Relaxed structures: Cr3Pt

In Cr3Pt, a fraction x of the Cr atoms was replaced by W. Every composition used one cell of 8 atoms with 6 of these sites, and the atoms and the lattice relaxed.

Cr3Pt (Pm-3n), relaxed in PBEsol:
{"group": "Pm-3n", "cell": {"a": 4.617}, "sites": [["Cr", "6c", 0, 0.5, 0.25], ["Pt", "2a", 0, 0, 0]]}

W3Pt (Pm-3n), relaxed in PBEsol:
{"group": "Pm-3n", "cell": {"a": 4.986}, "sites": [["Pt", "2a", 0, 0, 0], ["W", "6c", 0, 0.5, 0.25]]}
